Tetragonal PbMgSeTe from first principles

This crystal was derived from PbCdSeTe (P4/mmm; itself made from PbCdTe2 by substitution) by replacing Cd by Mg.

How was it computed?
The geometry is from PBEsol (VASP, 450 eV cutoff) under symmetry constraints. Values from the machine-learned potential PET-OMat-S follow a separate relaxation.

Computing times, on virtual CPUs of a shared server
Method | k-points | One run
PBEsol (VASP) | 9×9×7 | 42 s on 1 CPU
r2SCAN (VASP) | 9×9×7 | 5.4 min on 1 CPU
PET-OMat-S | n/a | under 1 s on 1 CPU
One run is the wall time to compute the 4-atom cell from scratch, at fixed geometry with those k-points, plus any analysis of its bands, orbitals and charges, which differs between methods.

A machine-learned potential finds that this structure, once disturbed, distorts and gains at least 72 meV per atom. The density of states is a broadened average over interpolated bands, and can be 20% or more from the value at the Fermi level itself. The orbitals' densities at the program's own Fermi level add up to more than the PBEsol density of states. Two such values in three are over 10% too low, and some by half.

What does the calculation predict?
Property | PBEsol | PET-OMat-S
Formation energy (eV/atom) | −0.612 | −0.613
Volume per atom (Å³) | 27.80 | 29.17
Bulk modulus (GPa) | n/a | 45
Density of states at E_F (states/eV per atom) | 0.02 | n/a

It has no band gap in PBEsol.

What is known of its stability?
At 0 K, PET-OMat-S finds it unstable, with imaginary vibration at the zone centre (down to 126i cm⁻¹).

Where are the atoms?
The crystal is tetragonal (P4/mmm). Its primitive cell in POSCAR format:
PbMgSeTe
1.0
4.3345 0 0
0 4.3345 0
0 0 5.9188
Se Mg Te Pb
1 1 1 1
Direct
0.5 0.5 0
0 0 0
0 0 0.5
0.5 0.5 0.5